Computed properties of Sc7AlN8 (C2/m)

Sc7AlN8 was built from Sc7InN8 (C2/m; itself made from ScN by substitution) by replacing In by Al.

Method
The DFT code relaxed the cell in PBE, with the DFT code's soft PAW datasets, plane waves to 420 eV, Gaussian smearing of 0.02 eV. That geometry also served for the hybrid r2SCAN0 and r2SCAN. A copy was also relaxed with the machine-learned potential PET-OMat-S.

Computing times, on virtual CPUs of a shared Intel Xeon (Granite Rapids) server
Method | k-points | One run
PBE | 9×9×3 | 2.2 min on 1 CPU
r2SCAN | 9×9×3 | 76 s on 1 CPU
r2SCAN0 | 5×5×2 | 7.5 min on 2 CPUs
PET-OMat-S | n/a | under 1 s on 1 CPU
One run is the wall time to compute the 16-atom cell from scratch, at fixed geometry with those k-points, plus any analysis of its bands, orbitals and charges, which differs between methods.

The r2SCAN0 k-mesh misses a band edge, which was reached by a step of 0.20 eV along the PBE bands.

Structure
The crystal is monoclinic (C2/m). Its primitive cell in extended XYZ format, in Å:
16
Lattice="5.2314 -1.579 0.0061 5.2314 1.579 0.0061 -1.8898 0 10.783" pbc="T T T"
N 0.952 0 2.05
N 8.57 0 3.452
N 5.631 0 4.773
N 2.942 0 6.022
N 0.003 0 7.344
N 7.621 0 8.745
N 4.772 0 10.11
N 3.802 0 0.685
Sc 0 0 0
Sc 7.612 0 1.375
Sc 4.75 0 2.752
Sc 1.905 0 4.078
Sc 6.668 0 6.717
Sc 3.823 0 8.043
Sc 0.961 0 9.42
Al -0.945 0 5.392

Sc has 6 N at 2.20 to 2.29 Å; Al has 6 N at 2.17 Å.

Properties
Property | Method and value
Band gap (eV) | PBE gives 0.13, r2SCAN0 gives 2.05, r2SCAN gives 0.50
Formation energy (eV/atom) | PBE gives −1.767, PET-OMat-S gives −1.842
Volume per atom (Å³) | PBE gives 11.14, PET-OMat-S gives 11.18
Bulk modulus (GPa) | PET-OMat-S gives 196
Harmonic-mean electron mass (m_e) | r2SCAN gives 0.278
Harmonic-mean hole mass (m_e) | r2SCAN gives 0.38

Stability
At 0 K, PET-OMat-S finds no imaginary vibration in a supercell of 64 atoms.